Relaxed structures: HgZn5Te6

One point defect at a time was put into HgZn5Te6: Zn vacancy (site 1 of 3); Te vacancy (site 1 of 4); Zn-on-Te antisite (site 2 of 4). The perfect cell has 24 atoms. Its lattice was held, and the atoms relaxed.

HgZn5Te6 (R3), relaxed in r2SCAN:
{"group": "R3", "cell": {"a": 7.558, "c": 21.559}, "sites": [["Hg", "3a", 0, 0, 0.8332], ["Te", "3a", 0, 0, 0.0399], ["Te", "3a", 0, 0, 0.3777], ["Te", "3a", 0, 0, 0.7029], ["Te", "9b", 0.0031, 0.3528, 0.877], ["Zn", "3a", 0, 0, 0.1635], ["Zn", "3a", 0, 0, 0.5013], ["Zn", "9b", 0.0047, 0.3376, 0.0001]]}

HgZn5Te6 (R3), relaxed in r2SCAN+D3(BJ):
{"group": "R3", "cell": {"a": 7.509, "c": 21.433}, "sites": [["Hg", "3a", 0, 0, 0.1667], ["Te", "3a", 0, 0, 0.2971], ["Te", "3a", 0, 0, 0.6221], ["Te", "3a", 0, 0, 0.9602], ["Te", "9b", 0.0198, 0.3367, 0.4563], ["Zn", "3a", 0, 0, 0.4986], ["Zn", "3a", 0, 0, 0.8368], ["Zn", "9b", 0.0005, 0.3289, 0.6665]]}

A neutral Zn vacancy (site 1 of 3) in HgZn5Te6 (R3), 24-atom cell, relaxed in r2SCAN:
23
Lattice="-7.5581 0 0 -3.779 6.5455 0 3.779 2.1818 -14.3725" pbc="T T T"
Zn -1.239 2.203 -14.357
Zn 2.5 4.376 -14.362
Te -1.112 2.206 -11.707
Te -5.093 4.47 -11.709
Te -1.29 6.441 -11.718
Zn -3.752 6.539 -10.713
Hg -3.765 2.185 -10.634
Zn 0.027 4.391 -10.645
Te -3.791 6.619 -8.108
Te -0.007 4.345 -8.038
Te -3.673 2.204 -7.888
Zn -5.018 4.419 -7.25
Zn -1.28 6.566 -7.25
Te -1.37 1.995 -4.732
Te -4.932 4.36 -4.547
Te -8.936 6.639 -4.548
Hg -7.655 4.238 -3.693
Zn -3.726 2.153 -3.607
Zn -3.859 6.591 -3.538
Te -3.777 2.185 -0.939
Te -3.779 6.554 -0.864
Te -7.561 4.366 -0.834
Zn -5.032 4.348 -0.003

A neutral Zn vacancy (site 1 of 3) in HgZn5Te6 (R3), 24-atom cell, relaxed in PBEsol:
23
Lattice="-7.4955 0 0 -3.7477 6.4913 0 3.7477 2.1638 -14.2493" pbc="T T T"
Zn -1.232 2.186 -14.244
Zn 2.477 4.336 -14.225
Te -1.108 2.185 -11.612
Te -5.052 4.428 -11.589
Te -1.281 6.386 -11.608
Zn -3.726 6.491 -10.603
Hg -3.731 2.161 -10.531
Zn 0.019 4.345 -10.537
Te -3.783 6.611 -8.011
Te -0.03 4.266 -7.945
Te -3.585 2.185 -7.797
Zn -4.972 4.379 -7.206
Zn -1.263 6.514 -7.204
Te -1.354 1.987 -4.746
Te -4.895 4.325 -4.518
Te -8.861 6.583 -4.517
Hg -7.592 4.203 -3.662
Zn -3.686 2.137 -3.59
Zn -3.833 6.545 -3.52
Te -3.742 2.168 -0.938
Te -3.752 6.502 -0.865
Te -7.5 4.325 -0.831
Zn -4.989 4.312 -0.001

A neutral Zn vacancy (site 1 of 3) in HgZn5Te6 (R3), 24-atom cell, relaxed in r2SCAN+D3(BJ):
23
Lattice="-7.509 0 0 -3.7545 6.503 0 3.7545 2.1677 -14.2887" pbc="T T T"
Zn -1.231 2.191 -14.282
Zn 2.483 4.348 -14.27
Te -1.105 2.191 -11.648
Te -5.064 4.441 -11.632
Te -1.283 6.394 -11.647
Hg -3.738 2.167 -10.567
Zn 0.021 4.355 -10.57
Zn -3.731 6.502 -10.643
Te -3.781 6.605 -8.05
Te -0.024 4.288 -7.975
Te -3.618 2.19 -7.832
Zn -4.984 4.392 -7.215
Zn -1.27 6.524 -7.213
Te -1.358 1.98 -4.735
Te -4.897 4.332 -4.524
Te -8.88 6.598 -4.523
Hg -7.607 4.206 -3.675
Zn -3.694 2.139 -3.592
Zn -3.838 6.552 -3.516
Te -3.748 2.173 -0.94
Te -3.756 6.514 -0.86
Te -7.511 4.337 -0.833
Zn -4.998 4.319 -0.002

A neutral Te vacancy (site 1 of 4) in HgZn5Te6 (R3), 24-atom cell, relaxed in r2SCAN:
23
Lattice="-7.5581 0 0 -3.779 6.5455 0 3.779 2.1818 -14.3725" pbc="T T T"
Zn -1.35 6.589 -14.369
Te -1.059 2.282 -11.688
Te -5.057 4.572 -11.704
Te -1.273 6.524 -11.682
Hg -3.716 2.28 -10.754
Zn -3.726 6.638 -10.751
Zn 0.06 4.466 -10.715
Te -3.687 6.664 -8.052
Te 0.116 4.554 -8.018
Te -3.699 2.32 -7.88
Zn -1.133 2.341 -7.407
Zn -4.909 4.522 -7.018
Zn -8.787 6.702 -7.024
Hg -0.869 2.419 -4.594
Te -5.14 4.6 -4.418
Te -8.677 6.603 -4.413
Zn -4.383 2.371 -3.401
Zn -3.42 6.199 -3.345
Te -7.525 4.431 -1.061
Te -3.758 2.261 -0.863
Te -3.739 6.608 -0.777
Zn -8.73 2.384 -0.027
Zn -8.705 6.524 -0.01

A neutral Te vacancy (site 1 of 4) in HgZn5Te6 (R3), 24-atom cell, relaxed in PBEsol:
23
Lattice="-7.4955 0 0 -3.7477 6.4913 0 3.7477 2.1638 -14.2493" pbc="T T T"
Te -1.067 2.263 -11.598
Te -5.02 4.533 -11.605
Te -1.269 6.488 -11.583
Zn -3.704 6.588 -10.656
Hg -3.689 2.27 -10.629
Zn 0.045 4.431 -10.635
Te 0.115 4.515 -7.959
Te -3.649 6.596 -7.981
Te -3.66 2.294 -7.787
Zn -1.106 2.312 -7.295
Zn -4.88 4.481 -6.956
Zn -8.708 6.631 -6.95
Hg -0.502 2.305 -4.593
Te -5.191 4.577 -4.374
Te -8.602 6.507 -4.347
Zn -4.397 2.356 -3.365
Zn -3.464 6.216 -3.353
Te -7.479 4.403 -1.095
Te -3.749 2.255 -0.845
Te -3.734 6.567 -0.778
Zn -8.671 2.373 -0.031
Zn -5.111 4.386 0.001
Zn -8.656 6.477 -0.023

A neutral Te vacancy (site 1 of 4) in HgZn5Te6 (R3), 24-atom cell, relaxed in r2SCAN+D3(BJ):
23
Lattice="-7.509 0 0 -3.7545 6.503 0 3.7545 2.1677 -14.2887" pbc="T T T"
Te -1.048 2.261 -11.636
Te -5.02 4.542 -11.633
Te -1.267 6.479 -11.623
Hg -3.686 2.259 -10.687
Zn 0.057 4.432 -10.656
Zn -3.701 6.597 -10.677
Te 0.113 4.523 -7.976
Te -3.664 6.627 -7.995
Te -3.674 2.306 -7.83
Zn -1.127 2.329 -7.316
Zn -4.884 4.495 -6.981
Zn -8.726 6.653 -6.983
Hg -0.908 2.455 -4.506
Te -5.126 4.567 -4.392
Te -8.609 6.535 -4.385
Zn -4.315 2.349 -3.401
Zn -3.415 6.182 -3.341
Te -7.475 4.391 -1.091
Te -3.721 2.242 -0.866
Te -3.715 6.567 -0.776
Zn -8.668 2.366 -0.021
Zn -5.095 4.374 -0.01
Zn -8.644 6.474 -0.027

A neutral Zn-on-Te antisite (site 2 of 4) in HgZn5Te6 (R3), 24-atom cell, spin-polarized, relaxed in r2SCAN:
24
Lattice="-7.5581 0 0 -3.779 6.5455 0 3.779 2.1818 -14.3725" pbc="T T T"
Zn -1.25 2.219 -14.366
Zn 2.482 4.353 -14.366
Zn -1.232 6.518 -14.366
Te -1.127 2.201 -11.703
Te -5.122 4.469 -11.703
Te -1.309 6.421 -11.703
Hg -3.779 2.182 -10.757
Zn -3.779 6.545 -10.787
Zn 0 4.364 -10.701
Zn 0 4.364 -8.102
Te -3.779 6.545 -8.126
Te -3.779 2.182 -7.955
Zn -1.197 2.231 -7.218
Zn -5.113 4.393 -7.218
Zn -1.248 6.467 -7.218
Te -1.301 2.07 -4.551
Te -4.921 4.384 -4.551
Te -8.894 6.637 -4.551
Zn -3.779 2.182 -3.638
Hg -7.558 4.364 -3.552
Zn -3.779 6.545 -3.544
Te -3.779 2.182 -0.959
Te -3.779 6.545 -0.864
Te -7.558 4.364 -0.75

A neutral Zn-on-Te antisite (site 2 of 4) in HgZn5Te6 (R3), 24-atom cell, spin-polarized, relaxed in PBEsol:
24
Lattice="-7.4955 0 0 -3.7477 6.4913 0 3.7477 2.1638 -14.2493" pbc="T T T"
Zn -1.241 2.207 -14.242
Zn 2.457 4.313 -14.242
Zn -1.216 6.462 -14.242
Te -1.118 2.189 -11.596
Te -5.084 4.429 -11.596
Te -1.294 6.365 -11.596
Hg -3.748 2.164 -10.665
Zn -3.748 6.491 -10.697
Zn 0 4.328 -10.586
Te -3.748 6.491 -8.059
Zn 0 4.328 -8.035
Te -3.748 2.164 -7.886
Zn -1.184 2.215 -7.165
Zn -5.074 4.358 -7.165
Zn -1.237 6.409 -7.165
Te -1.284 2.059 -4.519
Te -4.889 4.349 -4.519
Te -8.818 6.574 -4.519
Zn -3.748 2.164 -3.62
Hg -7.495 4.328 -3.505
Zn -3.748 6.491 -3.516
Te -3.748 2.164 -0.96
Te -3.748 6.491 -0.857
Te -7.495 4.328 -0.729

A neutral Zn-on-Te antisite (site 2 of 4) in HgZn5Te6 (R3), 24-atom cell, spin-polarized, relaxed in r2SCAN+D3(BJ):
24
Lattice="-7.509 0 0 -3.7545 6.503 0 3.7545 2.1677 -14.2887" pbc="T T T"
Zn -1.242 2.209 -14.281
Zn 2.463 4.322 -14.281
Zn -1.22 6.474 -14.281
Te -1.117 2.19 -11.634
Te -5.092 4.441 -11.634
Te -1.3 6.376 -11.634
Hg -3.754 2.168 -10.69
Zn -3.754 6.503 -10.721
Zn 0 4.335 -10.625
Zn 0 4.335 -8.056
Te -3.754 6.503 -8.078
Te -3.754 2.168 -7.904
Zn -1.182 2.226 -7.181
Zn -5.091 4.366 -7.181
Zn -1.235 6.414 -7.181
Te -1.29 2.057 -4.531
Te -4.891 4.357 -4.531
Te -8.837 6.592 -4.531
Zn -3.754 2.168 -3.624
Hg -7.509 4.335 -3.522
Zn -3.754 6.503 -3.522
Te -3.754 2.168 -0.962
Te -3.754 6.503 -0.86
Te -7.509 4.335 -0.737
